Relaxed structures: TiNbC

Films of TiNbC with (11-20) faces were cut to different thicknesses. Each has the bulk's composition, and bare surfaces. The in-plane lattice was held at the bulk's, and all atoms relaxed.

TiNbC (R3m), relaxed in r2SCAN (VASP):
{"group": "R3m", "cell": {"a": 3.115, "c": 14.656}, "sites": [["C", "3a", 0, 0, 0.503], ["Nb", "3a", 0, 0, 0.752], ["Ti", "3a", 0, 0, 0.245]]}

The (11-20) surface of TiNbC (R3m), 4.6 Å film, relaxed in r2SCAN (VASP):
9
Lattice="5.2057 0.008 0 -1.8717 5.0603 0 0 0 16.0935" pbc="T T F"
C 0.61 4.974 6.524
Ti 1.039 1.339 6.565
Nb 2.343 3.935 6.565
Nb 3.515 1.117 8.047
C 1.755 2.537 8.047
Ti -0.122 3.72 8.047
Ti 1.039 1.339 9.528
Nb 2.343 3.935 9.529
C 0.61 4.974 9.569

The (11-20) surface of TiNbC (R3m), 4.6 Å film, relaxed in PBEsol (VASP):
9
Lattice="5.1473 -0.0005 0 -1.8589 5.0256 0 0 0 16.0935" pbc="T T F"
C 0.609 4.943 6.542
Ti 0.999 1.311 6.579
Nb 2.343 3.897 6.595
Nb 3.451 1.131 8.047
C 1.708 2.511 8.047
Ti -0.122 3.695 8.047
Ti 0.999 1.311 9.514
Nb 2.343 3.897 9.498
C 0.609 4.943 9.552

The (11-20) surface of TiNbC (R3m), 6.2 Å film, relaxed in r2SCAN (VASP):
12
Lattice="5.2057 0.008 0 -1.8717 5.0603 0 0 0 17.6403" pbc="T T F"
Ti 0.973 1.218 6.53
C 0.644 4.965 6.51
Nb 2.506 4.038 6.733
Nb 3.385 1.222 8.019
C 1.626 2.526 7.989
Ti -0.068 3.766 8.084
Ti 0.868 1.236 9.556
Nb 2.449 3.752 9.621
C 0.691 5.056 9.651
Nb 3.442 1.508 10.908
C 1.579 2.435 11.13
Ti 0.037 3.748 11.11

The (11-20) surface of TiNbC (R3m), 6.2 Å film, relaxed in PBEsol (VASP):
12
Lattice="5.1473 -0.0005 0 -1.8589 5.0256 0 0 0 17.6403" pbc="T T F"
Ti 0.954 1.231 6.537
C 0.622 4.924 6.528
Nb 2.479 3.984 6.731
Nb 3.347 1.206 8.022
C 1.61 2.505 8.002
Ti -0.076 3.738 8.096
Ti 0.853 1.226 9.545
Nb 2.418 3.719 9.618
C 0.68 5.017 9.639
Nb 3.408 1.471 10.909
C 1.552 2.411 11.112
Ti 0.025 3.744 11.104

The (11-20) surface of TiNbC (R3m), 7.7 Å film, relaxed in r2SCAN (VASP):
15
Lattice="5.2057 0.008 0 -1.8717 5.0603 0 0 0 19.187" pbc="T T F"
Ti 0.976 1.234 6.538
C 0.653 4.986 6.509
Nb 2.498 4.046 6.691
Nb 3.426 1.206 8.011
C 1.648 2.522 7.989
Ti -0.081 3.757 8.034
Ti 0.909 1.288 9.594
Nb 2.414 3.781 9.594
C 0.633 5.029 9.594
Nb 3.426 1.206 11.176
C 1.648 2.522 11.198
Ti -0.081 3.757 11.153
Nb 2.498 4.046 12.496
Ti 0.976 1.234 12.649
C 0.653 4.986 12.678

The (11-20) surface of TiNbC (R3m), 7.7 Å film, relaxed in PBEsol (VASP):
15
Lattice="5.1473 -0.0005 0 -1.8589 5.0256 0 0 0 19.187" pbc="T T F"
C 0.641 4.951 6.532
Ti 0.942 1.227 6.571
Nb 2.463 3.973 6.684
Nb 3.381 1.202 8.019
C 1.633 2.506 8.006
Ti -0.084 3.731 8.044
Ti 0.896 1.292 9.594
Nb 2.397 3.756 9.594
C 0.63 4.997 9.594
Ti -0.084 3.731 11.143
Nb 3.381 1.202 11.168
C 1.633 2.506 11.181
Nb 2.463 3.973 12.503
Ti 0.942 1.227 12.616
C 0.641 4.951 12.655
